Relaxed structures: Sn6SiO8

In Sn6SiO8, one Sn atom in 12 was replaced by Li, Tl or Pb. All runs used one cell of 30 atoms, in which the atoms and the lattice relaxed.

Sn6SiO8 (I-4m2), relaxed in r2SCAN+rVV10:
{"group": "I-4m2", "cell": {"a": 7.272, "c": 10.282}, "sites": [["O", "8i", 0, 0.2091, 0.1046], ["O", "8i", 0, 0.3149, 0.8425], ["Si", "2d", 0, 0.5, 0.75], ["Sn", "4e", 0, 0, 0.2426], ["Sn", "8g", 0.2425, 0.2425, 0]]}

Li substituting for Sn in Sn6SiO8 (I-4m2), 1 in 12, spin-polarized, relaxed in r2SCAN:
{"group": "Pmm2", "cell": {"a": 7.189, "b": 7.206, "c": 10.288}, "sites": [["Li", "1a", 0, 0, 0.7993], ["O", "2e", 0.2275, 0, 0.8872], ["O", "2e", 0.3137, 0, 0.1598], ["O", "2f", 0.1856, 0.5, 0.6582], ["O", "2f", 0.2858, 0.5, 0.3988], ["O", "2g", 0, 0.2088, 0.0969], ["O", "2g", 0, 0.314, 0.8437], ["O", "2h", 0.5, 0.1847, 0.3473], ["O", "2h", 0.5, 0.2882, 0.6061], ["Si", "1b", 0, 0.5, 0.7521], ["Si", "1c", 0.5, 0, 0.2517], ["Sn", "1a", 0, 0, 0.2362], ["Sn", "1d", 0.5, 0.5, 0.2608], ["Sn", "1d", 0.5, 0.5, 0.744], ["Sn", "4i", 0.2415, 0.2401, 0.9866], ["Sn", "4i", 0.2551, 0.255, 0.5033]]}

Li substituting for Sn in Sn6SiO8 (I-4m2), 1 in 12, spin-polarized, relaxed in PBEsol:
{"group": "Pmm2", "cell": {"a": 7.141, "b": 7.143, "c": 10.277}, "sites": [["Li", "1a", 0, 0, 0.1969], ["O", "2e", 0.2138, 0, 0.9004], ["O", "2e", 0.3114, 0, 0.1558], ["O", "2f", 0.1864, 0.5, 0.653], ["O", "2f", 0.2832, 0.5, 0.3937], ["O", "2g", 0, 0.2324, 0.1127], ["O", "2g", 0, 0.3123, 0.8416], ["O", "2h", 0.5, 0.1866, 0.3429], ["O", "2h", 0.5, 0.2808, 0.6041], ["Si", "1b", 0, 0.5, 0.7489], ["Si", "1c", 0.5, 0, 0.2477], ["Sn", "1a", 0, 0, 0.7617], ["Sn", "1d", 0.5, 0.5, 0.2564], ["Sn", "1d", 0.5, 0.5, 0.7412], ["Sn", "4i", 0.2424, 0.2443, 0.0117], ["Sn", "4i", 0.2528, 0.2527, 0.4979]]}

Li substituting for Sn in Sn6SiO8 (I-4m2), 1 in 12, spin-polarized, relaxed in r2SCAN+rVV10:
{"group": "Pmm2", "cell": {"a": 7.15, "b": 7.156, "c": 10.178}, "sites": [["Li", "1a", 0, 0, 0.797], ["O", "2e", 0.2293, 0, 0.8854], ["O", "2e", 0.3128, 0, 0.159], ["O", "2f", 0.1865, 0.5, 0.6573], ["O", "2f", 0.2839, 0.5, 0.3976], ["O", "2g", 0, 0.2104, 0.0986], ["O", "2g", 0, 0.3125, 0.8434], ["O", "2h", 0.5, 0.1857, 0.3476], ["O", "2h", 0.5, 0.2864, 0.6076], ["Si", "1b", 0, 0.5, 0.7519], ["Si", "1c", 0.5, 0, 0.2514], ["Sn", "1a", 0, 0, 0.2386], ["Sn", "1d", 0.5, 0.5, 0.2589], ["Sn", "1d", 0.5, 0.5, 0.7465], ["Sn", "4i", 0.2429, 0.2409, 0.9869], ["Sn", "4i", 0.2538, 0.2537, 0.5038]]}

Li substituting for Sn in Sn6SiO8 (I-4m2), 1 in 12, spin-polarized, relaxed in HSE06:
{"group": "Pmm2", "cell": {"a": 7.197, "b": 7.208, "c": 10.341}, "sites": [["Li", "1a", 0, 0, 0.8041], ["O", "2e", 0.228, 0, 0.8898], ["O", "2e", 0.3143, 0, 0.1592], ["O", "2f", 0.1851, 0.5, 0.6592], ["O", "2f", 0.2869, 0.5, 0.3987], ["O", "2g", 0, 0.2087, 0.0964], ["O", "2g", 0, 0.3149, 0.8448], ["O", "2h", 0.5, 0.1845, 0.3458], ["O", "2h", 0.5, 0.2891, 0.6045], ["Si", "1b", 0, 0.5, 0.7526], ["Si", "1c", 0.5, 0, 0.2509], ["Sn", "1a", 0, 0, 0.2348], ["Sn", "1d", 0.5, 0.5, 0.2616], ["Sn", "1d", 0.5, 0.5, 0.7416], ["Sn", "4i", 0.2407, 0.2404, 0.9872], ["Sn", "4i", 0.2559, 0.2555, 0.5022]]}

Tl substituting for Sn in Sn6SiO8 (I-4m2), 1 in 12, relaxed in r2SCAN:
{"group": "Pmm2", "cell": {"a": 7.282, "b": 7.502, "c": 10.054}, "sites": [["O", "2e", 0.2224, 0, 0.8899], ["O", "2e", 0.3125, 0, 0.1668], ["O", "2f", 0.1854, 0.5, 0.6619], ["O", "2f", 0.2934, 0.5, 0.3927], ["O", "2g", 0, 0.2013, 0.1062], ["O", "2g", 0, 0.3215, 0.8507], ["O", "2h", 0.5, 0.1826, 0.3501], ["O", "2h", 0.5, 0.2976, 0.6094], ["Si", "1b", 0, 0.5, 0.7565], ["Si", "1c", 0.5, 0, 0.2567], ["Sn", "1a", 0, 0, 0.2454], ["Sn", "1d", 0.5, 0.5, 0.2494], ["Sn", "1d", 0.5, 0.5, 0.7509], ["Sn", "4i", 0.238, 0.2331, 0.9921], ["Sn", "4i", 0.2607, 0.2644, 0.4999], ["Tl", "1a", 0, 0, 0.7171]]}

Tl substituting for Sn in Sn6SiO8 (I-4m2), 1 in 12, relaxed in PBEsol:
{"group": "Pmm2", "cell": {"a": 7.24, "b": 7.44, "c": 10.006}, "sites": [["O", "2e", 0.2261, 0, 0.8881], ["O", "2e", 0.3111, 0, 0.1642], ["O", "2f", 0.1868, 0.5, 0.6607], ["O", "2f", 0.2885, 0.5, 0.3904], ["O", "2g", 0, 0.2062, 0.1091], ["O", "2g", 0, 0.3193, 0.8509], ["O", "2h", 0.5, 0.1847, 0.3488], ["O", "2h", 0.5, 0.2929, 0.6112], ["Si", "1b", 0, 0.5, 0.7564], ["Si", "1c", 0.5, 0, 0.2555], ["Sn", "1a", 0, 0, 0.248], ["Sn", "1d", 0.5, 0.5, 0.2477], ["Sn", "1d", 0.5, 0.5, 0.7524], ["Sn", "4i", 0.2406, 0.2347, 0.9935], ["Sn", "4i", 0.2581, 0.2625, 0.5001], ["Tl", "1a", 0, 0, 0.7185]]}

Tl substituting for Sn in Sn6SiO8 (I-4m2), 1 in 12, relaxed in r2SCAN+rVV10:
{"group": "Pmm2", "cell": {"a": 7.237, "b": 7.443, "c": 9.963}, "sites": [["O", "2e", 0.224, 0, 0.8889], ["O", "2e", 0.3116, 0, 0.1653], ["O", "2f", 0.1862, 0.5, 0.6611], ["O", "2f", 0.2917, 0.5, 0.3913], ["O", "2g", 0, 0.2034, 0.1082], ["O", "2g", 0, 0.3202, 0.851], ["O", "2h", 0.5, 0.1839, 0.3493], ["O", "2h", 0.5, 0.2956, 0.6105], ["Si", "1b", 0, 0.5, 0.7564], ["Si", "1c", 0.5, 0, 0.2559], ["Sn", "1a", 0, 0, 0.2483], ["Sn", "1d", 0.5, 0.5, 0.247], ["Sn", "1d", 0.5, 0.5, 0.7529], ["Sn", "4i", 0.2394, 0.2341, 0.9931], ["Sn", "4i", 0.2593, 0.2633, 0.4999], ["Tl", "1a", 0, 0, 0.7163]]}

Pb substituting for Sn in Sn6SiO8 (I-4m2), 1 in 12, relaxed in r2SCAN:
{"group": "Pmm2", "cell": {"a": 7.347, "b": 7.408, "c": 10.27}, "sites": [["O", "2e", 0.2167, 0, 0.8951], ["O", "2e", 0.3156, 0, 0.1623], ["O", "2f", 0.1841, 0.5, 0.6582], ["O", "2f", 0.2938, 0.5, 0.3952], ["O", "2g", 0, 0.2026, 0.1031], ["O", "2g", 0, 0.3177, 0.8426], ["O", "2h", 0.5, 0.1834, 0.3461], ["O", "2h", 0.5, 0.2963, 0.6053], ["Pb", "1a", 0, 0, 0.7437], ["Si", "1b", 0, 0.5, 0.7509], ["Si", "1c", 0.5, 0, 0.2532], ["Sn", "1a", 0, 0, 0.2423], ["Sn", "1d", 0.5, 0.5, 0.2554], ["Sn", "1d", 0.5, 0.5, 0.7451], ["Sn", "4i", 0.2404, 0.238, 0.9985], ["Sn", "4i", 0.2614, 0.2622, 0.5]]}

Pb substituting for Sn in Sn6SiO8 (I-4m2), 1 in 12, relaxed in PBEsol:
{"group": "Pmm2", "cell": {"a": 7.296, "b": 7.353, "c": 10.214}, "sites": [["O", "2e", 0.2212, 0, 0.8932], ["O", "2e", 0.3139, 0, 0.161], ["O", "2f", 0.1857, 0.5, 0.6575], ["O", "2f", 0.2891, 0.5, 0.3927], ["O", "2g", 0, 0.2074, 0.1057], ["O", "2g", 0, 0.316, 0.8437], ["O", "2h", 0.5, 0.1852, 0.346], ["O", "2h", 0.5, 0.2916, 0.6071], ["Pb", "1a", 0, 0, 0.743], ["Si", "1b", 0, 0.5, 0.7511], ["Si", "1c", 0.5, 0, 0.2527], ["Sn", "1a", 0, 0, 0.2444], ["Sn", "1d", 0.5, 0.5, 0.2532], ["Sn", "1d", 0.5, 0.5, 0.7467], ["Sn", "4i", 0.2427, 0.24, 0.999], ["Sn", "4i", 0.2591, 0.2603, 0.4998]]}

Pb substituting for Sn in Sn6SiO8 (I-4m2), 1 in 12, relaxed in r2SCAN+rVV10:
{"group": "Pmm2", "cell": {"a": 7.295, "b": 7.356, "c": 10.185}, "sites": [["O", "2e", 0.2188, 0, 0.894], ["O", "2e", 0.3145, 0, 0.1617], ["O", "2f", 0.1851, 0.5, 0.6578], ["O", "2f", 0.292, 0.5, 0.394], ["O", "2g", 0, 0.2043, 0.1042], ["O", "2g", 0, 0.3168, 0.8434], ["O", "2h", 0.5, 0.1843, 0.3464], ["O", "2h", 0.5, 0.2946, 0.6063], ["Pb", "1a", 0, 0, 0.7417], ["Si", "1b", 0, 0.5, 0.7511], ["Si", "1c", 0.5, 0, 0.2531], ["Sn", "1a", 0, 0, 0.2441], ["Sn", "1d", 0.5, 0.5, 0.2534], ["Sn", "1d", 0.5, 0.5, 0.747], ["Sn", "4i", 0.2418, 0.2392, 0.9985], ["Sn", "4i", 0.2601, 0.261, 0.5]]}

Pb substituting for Sn in Sn6SiO8 (I-4m2), 1 in 12, relaxed in HSE06:
{"group": "Pmm2", "cell": {"a": 7.358, "b": 7.416, "c": 10.307}, "sites": [["O", "2e", 0.2154, 0, 0.896], ["O", "2e", 0.3161, 0, 0.1627], ["O", "2f", 0.1836, 0.5, 0.6583], ["O", "2f", 0.2945, 0.5, 0.3956], ["O", "2g", 0, 0.2023, 0.1027], ["O", "2g", 0, 0.3182, 0.8423], ["O", "2h", 0.5, 0.1829, 0.3459], ["O", "2h", 0.5, 0.2968, 0.6045], ["Pb", "1a", 0, 0, 0.7456], ["Si", "1b", 0, 0.5, 0.7507], ["Si", "1c", 0.5, 0, 0.2533], ["Sn", "1a", 0, 0, 0.2411], ["Sn", "1d", 0.5, 0.5, 0.2565], ["Sn", "1d", 0.5, 0.5, 0.7435], ["Sn", "4i", 0.2396, 0.2374, 0.9986], ["Sn", "4i", 0.2622, 0.2628, 0.4997]]}
